Relaxed structures: Al4NP2As

One point defect at a time was put into Al4NP2As: N vacancy; P vacancy (site 1 of 2); P vacancy (site 2 of 2). The perfect cell has 32 atoms. Its lattice was held, and the atoms relaxed.

A neutral N vacancy in Al4NP2As (Pmm2), 32-atom cell, spin-polarized, relaxed in r2SCAN (VASP):
{"group": "Fmm2", "cell": {"a": 7.459, "b": 14.905, "c": 20.56}, "sites": [["Al", "8b", 0.25, 0.25, 0.007], ["Al", "8b", 0.25, 0.25, 0.2289], ["Al", "8c", 0, 0.1227, 0.3722], ["Al", "8c", 0, 0.1243, 0.6428], ["Al", "8c", 0, 0.1251, 0.8709], ["Al", "8c", 0, 0.1403, 0.1466], ["Al", "8d", 0.2353, 0, 0.7218], ["Al", "8d", 0.2455, 0, 0.0095], ["As", "16e", 0.248, 0.1223, 0.2987], ["N", "4a", 0, 0, 0.6816], ["N", "8c", 0, 0.2427, 0.6869], ["P", "4a", 0, 0, 0.4429], ["P", "4a", 0, 0, 0.9393], ["P", "8c", 0, 0.2494, 0.4387], ["P", "16e", 0.2463, 0.1261, 0.0766]]}

A neutral N vacancy in Al4NP2As (Pmm2), 32-atom cell, spin-polarized, relaxed in PBEsol (VASP):
{"group": "Fmm2", "cell": {"a": 7.482, "b": 14.944, "c": 20.413}, "sites": [["Al", "8b", 0.25, 0.25, 0.0076], ["Al", "8b", 0.25, 0.25, 0.2277], ["Al", "8c", 0, 0.1225, 0.3721], ["Al", "8c", 0, 0.1248, 0.87], ["Al", "8c", 0, 0.1249, 0.6441], ["Al", "8c", 0, 0.1391, 0.1487], ["Al", "8d", 0.2383, 0, 0.7186], ["Al", "8d", 0.245, 0, 0.0102], ["As", "16e", 0.247, 0.1214, 0.2974], ["N", "4a", 0, 0, 0.6808], ["N", "8c", 0, 0.2431, 0.6874], ["P", "4a", 0, 0, 0.4436], ["P", "4a", 0, 0, 0.9393], ["P", "8c", 0, 0.2497, 0.4386], ["P", "16e", 0.2455, 0.126, 0.0779]]}

A neutral P vacancy (site 1 of 2) in Al4NP2As (Pmm2), 32-atom cell, spin-polarized, relaxed in r2SCAN (VASP):
{"group": "Fmm2", "cell": {"a": 7.459, "b": 14.905, "c": 20.56}, "sites": [["Al", "8b", 0.25, 0.25, 0.0063], ["Al", "8b", 0.25, 0.25, 0.227], ["Al", "8c", 0, 0.0961, 0.8746], ["Al", "8c", 0, 0.1239, 0.6459], ["Al", "8c", 0, 0.1255, 0.1441], ["Al", "8c", 0, 0.1331, 0.3703], ["Al", "8d", 0.2448, 0, 0.2258], ["Al", "8d", 0.2452, 0, 0.5092], ["As", "16e", 0.2458, 0.1241, 0.8], ["N", "4a", 0, 0, 0.1832], ["N", "4a", 0, 0, 0.6854], ["N", "8c", 0, 0.2488, 0.1854], ["P", "4a", 0, 0, 0.4365], ["P", "8c", 0, 0.2353, 0.9375], ["P", "16e", 0.2489, 0.1256, 0.5757]]}

A neutral P vacancy (site 1 of 2) in Al4NP2As (Pmm2), 32-atom cell, spin-polarized, relaxed in PBEsol (VASP):
{"group": "Fmm2", "cell": {"a": 7.482, "b": 14.944, "c": 20.413}, "sites": [["Al", "8b", 0.25, 0.25, 0.0069], ["Al", "8b", 0.25, 0.25, 0.2254], ["Al", "8c", 0, 0.0963, 0.8766], ["Al", "8c", 0, 0.1236, 0.6467], ["Al", "8c", 0, 0.1253, 0.1453], ["Al", "8c", 0, 0.1332, 0.3698], ["Al", "8d", 0.2455, 0, 0.2245], ["Al", "8d", 0.2487, 0, 0.5079], ["As", "16e", 0.2437, 0.124, 0.7999], ["N", "4a", 0, 0, 0.1833], ["N", "4a", 0, 0, 0.6854], ["N", "8c", 0, 0.2488, 0.1851], ["P", "4a", 0, 0, 0.4362], ["P", "8c", 0, 0.2357, 0.9378], ["P", "16e", 0.2497, 0.125, 0.5759]]}

A neutral P vacancy (site 2 of 2) in Al4NP2As (Pmm2), 32-atom cell, spin-polarized, relaxed in r2SCAN (VASP):
{"group": "Fmm2", "cell": {"a": 7.459, "b": 14.905, "c": 20.56}, "sites": [["Al", "8b", 0.25, 0.25, 0.0181], ["Al", "8b", 0.25, 0.25, 0.2468], ["Al", "8c", 0, 0.1021, 0.8856], ["Al", "8c", 0, 0.1224, 0.0981], ["Al", "8c", 0, 0.1248, 0.6004], ["Al", "8c", 0, 0.1295, 0.3842], ["Al", "8d", 0.2411, 0, 0.0226], ["Al", "8d", 0.2467, 0, 0.2467], ["As", "4a", 0, 0, 0.1736], ["As", "4a", 0, 0, 0.6744], ["As", "8c", 0, 0.2481, 0.1728], ["N", "16e", 0.2486, 0.125, 0.5581], ["P", "4a", 0, 0, 0.4522], ["P", "8c", 0, 0.2385, 0.9499], ["P", "16e", 0.2483, 0.1242, 0.8161]]}

A neutral P vacancy (site 2 of 2) in Al4NP2As (Pmm2), 32-atom cell, spin-polarized, relaxed in PBEsol (VASP):
{"group": "Fmm2", "cell": {"a": 7.482, "b": 14.944, "c": 20.413}, "sites": [["Al", "8b", 0.25, 0.25, 0.0189], ["Al", "8b", 0.25, 0.25, 0.2471], ["Al", "8c", 0, 0.1002, 0.8873], ["Al", "8c", 0, 0.1235, 0.0968], ["Al", "8c", 0, 0.1243, 0.5985], ["Al", "8c", 0, 0.1297, 0.3847], ["Al", "8d", 0.2398, 0, 0.0229], ["Al", "8d", 0.2463, 0, 0.2466], ["As", "4a", 0, 0, 0.1723], ["As", "4a", 0, 0, 0.6738], ["As", "8c", 0, 0.2486, 0.1724], ["N", "16e", 0.2493, 0.1249, 0.5575], ["P", "4a", 0, 0, 0.453], ["P", "8c", 0, 0.2378, 0.9503], ["P", "16e", 0.2472, 0.124, 0.8168]]}
